NaLiGa2Te4 (P-421m)

This crystal was built from LiGaTe2 (I-42d) by replacing 50% of the Li by Na in an ordered pattern, then rearranging the Li and Ga atoms into a pattern of space group P-421m. Relaxed with PBEsol (GPAW) in place of PBEsol (Quantum ESPRESSO), this cell has proportions that differ by 3%, so its geometry is uncertain.

How was it computed?
PBEsol: plane-wave DFT (Quantum ESPRESSO), gave the structure
PET-MAD-S 1.6: machine-learned potential, relaxed for itself

Computing times, on virtual CPUs of a shared server
Method | k-points | One run
PBEsol (Quantum ESPRESSO) | 4×4×3 | 4.1 min on 8 CPUs
MS2 (GPAW) | 4×4×3 | not given
PET-MAD-S 1.6 | n/a | under 1 s on 1 CPU
One run is the wall time to compute the 16-atom cell from scratch, at fixed geometry with those k-points, plus any analysis of its bands, orbitals and charges, which differs between methods.

What does the calculation predict?
Property | PBEsol | PET-MAD-S 1.6
Formation energy (eV/atom) | −0.426 | −0.627
Volume per atom (Å³) | 31.11 | 32.37
Bulk modulus (GPa) | n/a | 26

It has no band gap in PBEsol.

What is known of its stability?
At 0 K, PET-MAD-S 1.6 finds no imaginary vibration in a supercell of 64 atoms. In PBEsol another ordering, of space group I-4, lies 106 meV/atom lower.

Where are the atoms?
{"space_group": "P-421m (No. 113)", "abc_angstrom": [6.71, 6.71, 11.054], "angles": [90, 90, 90], "sites": [["Na", "2c", 0.5, 0, 0.2036], ["Li", "2a", 0, 0, 0], ["Ga", "2b", 0, 0, 0.5], ["Ga", "2c", 0, 0.5, 0.2415], ["Te", "4e", 0.217, 0.717, 0.1096], ["Te", "4e", 0.2366, 0.2634, 0.3748]]}

Na has 4 Te at 2.88 to 3.13 Å; Li has 4 Te at 2.68 Å; Ga has 4 Te at 2.52 to 2.75 Å.